Relaxed structures: GaAl5N6

In GaAl5N6, every Al atom was replaced by Sc, Y or In. Each began in the structure of GaAl5N6, and the atoms and the lattice relaxed within its symmetry.

GaIn5N6 (Cm), relaxed in PBE (VASP):
{"group": "Cm", "cell": {"a": 12.938, "b": 3.516, "c": 8.368, "beta": 104.97}, "sites": [["Ga", "2a", 0.0553, 0.5, 0.1074], ["In", "2a", 0.1109, 0.5, 0.7257], ["In", "2a", 0.2206, 0, 0.4405], ["In", "2a", 0.2753, 0, 0.0581], ["In", "2a", 0.3923, 0.5, 0.7833], ["In", "2a", 0.4478, 0.5, 0.3814], ["N", "2a", 0.0147, 0, 0.6475], ["N", "2a", 0.0702, 0, 0.2397], ["N", "2a", 0.1732, 0.5, 0.9934], ["N", "2a", 0.238, 0.5, 0.5993], ["N", "2a", 0.3494, 0, 0.3193], ["N", "2a", 0.4122, 0, 0.9442]]}
